Zn3As2O8 (P-1)

Zn3As2O8 was derived from Cu3P2O8 (P-1) by replacing Cu by Zn, then replacing P by As.

Method
Structure relaxed by r2SCAN in the program VASP. Also run on that structure: the hybrid HSE06 (our DFT code). Relaxed separately: PBEsol (VASP).

Computing times, on virtual CPUs of a shared AMD EPYC server
Method | k-points | One run
r2SCAN (VASP) | 5×5×4 | not given
PBEsol (VASP) | 5×5×4 | not given
SCAN+rVV10 (VASP) | 5×5×4 | not given
r2SCAN+D3(BJ) (our DFT code) | 5×5×4 | 44 s on 1 CPU
DD-r2SCANH (our DFT code) | 3×3×2 | 74 s on 1 CPU
HSE06 (our DFT code) | 3×3×3 | 59 s on 1 CPU
HSE06+BSE (VASP) | 6×6×4 | not given
One run is the wall time to compute the 13-atom cell from scratch, at fixed geometry with those k-points, plus any analysis of its bands, orbitals and charges, which differs between methods. One run of DD-r2SCANH (our DFT code) leaves out the run for its permittivity. Semilocal runs correct the energies, forces and stresses of HSE06 (our DFT code) for a coarse k-mesh, and a single run's time leaves them out. The time of a method with +BSE in its name includes its semilocal bands and screening, but not the run whose gap it borrows.

Optical values are for the mean permittivity over polarisations, from direct transitions, broadened by 0.1 eV or more, and lack excitons, local fields and phonons. They have a k-mesh of their own (8×8×6), which can leave them a few per cent off. For HSE06 they come from the transitions of r2SCAN, all moved by the difference between the direct gaps, which can jump by a few tenths of an eV where that gap changes its k-point or its bands. The onset of absorption is not the band gap. In tests on known crystals, it was typically 23% too low in PBEsol and 8% too low in r2SCAN, but 9% too high with the hybrid HSE06. In tests on transparent crystals, the index at 589 nm was typically 11% too high in PBEsol and 6% too high in r2SCAN, and 3 or 4% off with the hybrid HSE06. The HSE06 k-mesh is coarse, which can put its gap about 0.05 eV off.

Structure
data_Zn3As2O8
_symmetry_space_group_name_H-M 'P-1'
_symmetry_Int_Tables_number 2
_cell_length_a 5.168
_cell_length_b 5.257
_cell_length_c 6.682
_cell_angle_alpha 71.35
_cell_angle_beta 86.83
_cell_angle_gamma 67.51
loop_
_atom_site_label
_atom_site_fract_x
_atom_site_fract_y
_atom_site_fract_z
O1 0.878 0.2857 0.3342
O2 0.2365 0.2088 0.0047
O3 0.3257 0.6154 0.1719
O4 0.405 0.164 0.6184
As1 0.6419 0.6265 0.2232
Zn1 0 0 0
Zn2 0.2764 0.2317 0.3143

As has 4 O at 1.68 to 1.71 Å.

Properties
Band gap (eV): r2SCAN gives 2.70, HSE06 gives 4.07, PBEsol gives 1.94
Formation energy (eV/atom): r2SCAN gives −1.544, PBEsol gives −1.394
Volume per atom (Å³): r2SCAN gives 12.19, PBEsol gives 12.26
Onset of strong absorption (10 per μm), in eV: r2SCAN gives 4.51, HSE06 gives 5.59, PBEsol gives 3.76
Reflectance at 589 nm (%): r2SCAN gives 9.8, HSE06 gives 8.1, PBEsol gives 12.8
Refractive index at 589 nm: r2SCAN gives 1.91, HSE06 gives 1.80, PBEsol gives 2.12

In r2SCAN the gap is indirect; the valence edge is mainly O p and Zn d; the conduction edge is mainly O s and Zn s. The hybrid DD-r2SCANH in our DFT code disagrees on the band gap, giving 5.58 eV. Excitons were added by the Bethe-Salpeter equation (HSE06+BSE, in VASP), on r2SCAN bands moved rigidly to the gap of HSE06. The equation's k-mesh and limited bands can put its refractive index 5% off, or 10% near the absorption edge. HSE06's gap is often 1 to 3 eV too narrow in a wide-gap crystal, and about 1 eV in a thin film, which puts the excitons too low by as much, and an index up to 15% too high. In HSE06+BSE, the mean refractive index at 589 nm is 1.90.

Stability
At 0 K, PBEsol in our DFT code finds a vibration that is very soft or unstable.